Relaxed structures: Ba2AuSi

One point defect at a time was put into Ba2AuSi: Ba vacancy (site 2 of 2); Au vacancy; Si-on-Au antisite. The perfect cell has 28 atoms. Its lattice was held, and the atoms relaxed.

Ba2AuSi (R3m), relaxed in PBEsol:
{"group": "R3m", "cell": {"a": 4.443, "c": 26.135}, "sites": [["Au", "3a", 0, 0, 0.5816], ["Ba", "3a", 0, 0, 0.8326], ["Ba", "3a", 0, 0, 0.9973], ["Si", "3a", 0, 0, 0.248]]}

A neutral Ba vacancy (site 2 of 2) in Ba2AuSi (R3m), 28-atom cell, relaxed in r2SCAN:
{"group": "R3", "cell": {"a": 11.989, "c": 26.717}, "sites": [["Au", "3a", 0, 0, 0.5799], ["Au", "9b", 0.047, 0.8086, 0.2474], ["Au", "9b", 0.1479, 0.4352, 0.5824], ["Ba", "3a", 0, 0, 0.997], ["Ba", "9b", 0.0505, 0.8101, 0.6604], ["Ba", "9b", 0.0543, 0.8081, 0.5016], ["Ba", "9b", 0.1398, 0.4205, 0.8357], ["Ba", "9b", 0.1426, 0.4295, 0.9941], ["Si", "3a", 0, 0, 0.2464], ["Si", "9b", 0.047, 0.8119, 0.9182], ["Si", "9b", 0.145, 0.4293, 0.2471]]}

A neutral Ba vacancy (site 2 of 2) in Ba2AuSi (R3m), 28-atom cell, relaxed in PBEsol:
{"group": "R3", "cell": {"a": 11.756, "c": 26.135}, "sites": [["Au", "3a", 0, 0, 0.4202], ["Au", "9b", 0.0466, 0.2334, 0.0845], ["Au", "9b", 0.1419, 0.7137, 0.4196], ["Ba", "3a", 0, 0, 0.0014], ["Ba", "9b", 0.0464, 0.2365, 0.6709], ["Ba", "9b", 0.0525, 0.2457, 0.8326], ["Ba", "9b", 0.1418, 0.7204, 0.1667], ["Ba", "9b", 0.1433, 0.7163, 0.0046], ["Si", "3a", 0, 0, 0.7539], ["Si", "9b", 0.0485, 0.2377, 0.4196], ["Si", "9b", 0.1452, 0.7137, 0.7482]]}

A neutral Au vacancy in Ba2AuSi (R3m), 28-atom cell, relaxed in r2SCAN:
{"group": "R3", "cell": {"a": 11.989, "c": 26.717}, "sites": [["Au", "9b", 0.0454, 0.8105, 0.8196], ["Au", "9b", 0.1422, 0.4305, 0.1531], ["Ba", "3a", 0, 0, 0.4066], ["Ba", "3a", 0, 0, 0.5661], ["Ba", "9b", 0.0461, 0.818, 0.2294], ["Ba", "9b", 0.0468, 0.8187, 0.0767], ["Ba", "9b", 0.1463, 0.4278, 0.568], ["Ba", "9b", 0.1465, 0.427, 0.4046], ["Si", "3a", 0, 0, 0.8193], ["Si", "9b", 0.0457, 0.8078, 0.4862], ["Si", "9b", 0.1328, 0.4148, 0.8195]]}

A neutral Au vacancy in Ba2AuSi (R3m), 28-atom cell, relaxed in PBEsol:
{"group": "R3", "cell": {"a": 11.756, "c": 26.135}, "sites": [["Au", "9b", 0.0456, 0.2363, 0.5135], ["Au", "9b", 0.143, 0.7115, 0.8471], ["Ba", "3a", 0, 0, 0.4318], ["Ba", "3a", 0, 0, 0.5952], ["Ba", "9b", 0.0505, 0.2382, 0.0968], ["Ba", "9b", 0.0518, 0.2393, 0.2639], ["Ba", "9b", 0.1513, 0.7127, 0.4354], ["Ba", "9b", 0.1519, 0.7135, 0.5919], ["Si", "3a", 0, 0, 0.1809], ["Si", "9b", 0.051, 0.2502, 0.8472], ["Si", "9b", 0.1417, 0.7131, 0.1804]]}

A neutral Si-on-Au antisite in Ba2AuSi (R3m), 28-atom cell, relaxed in r2SCAN:
{"group": "R3", "cell": {"a": 11.989, "c": 26.717}, "sites": [["Au", "9b", 0.0506, 0.8073, 0.8198], ["Au", "9b", 0.1433, 0.4252, 0.1532], ["Ba", "3a", 0, 0, 0.4073], ["Ba", "3a", 0, 0, 0.5655], ["Ba", "9b", 0.0475, 0.8114, 0.2367], ["Ba", "9b", 0.0477, 0.8116, 0.0695], ["Ba", "9b", 0.1438, 0.4286, 0.4065], ["Ba", "9b", 0.1439, 0.4287, 0.5661], ["Si", "3a", 0, 0, 0.1542], ["Si", "3a", 0, 0, 0.8192], ["Si", "9b", 0.0475, 0.8077, 0.486], ["Si", "9b", 0.1491, 0.4368, 0.819]]}

A neutral Si-on-Au antisite in Ba2AuSi (R3m), 28-atom cell, relaxed in PBEsol:
{"group": "R3", "cell": {"a": 11.756, "c": 26.135}, "sites": [["Au", "9b", 0.0509, 0.2416, 0.5135], ["Au", "9b", 0.1414, 0.7176, 0.8468], ["Ba", "3a", 0, 0, 0.4328], ["Ba", "3a", 0, 0, 0.5944], ["Ba", "9b", 0.0482, 0.238, 0.262], ["Ba", "9b", 0.0485, 0.2378, 0.0988], ["Ba", "9b", 0.1448, 0.7142, 0.4282], ["Ba", "9b", 0.1449, 0.7141, 0.5987], ["Si", "3a", 0, 0, 0.181], ["Si", "3a", 0, 0, 0.8458], ["Si", "9b", 0.0456, 0.23, 0.8477], ["Si", "9b", 0.1414, 0.7145, 0.1808]]}
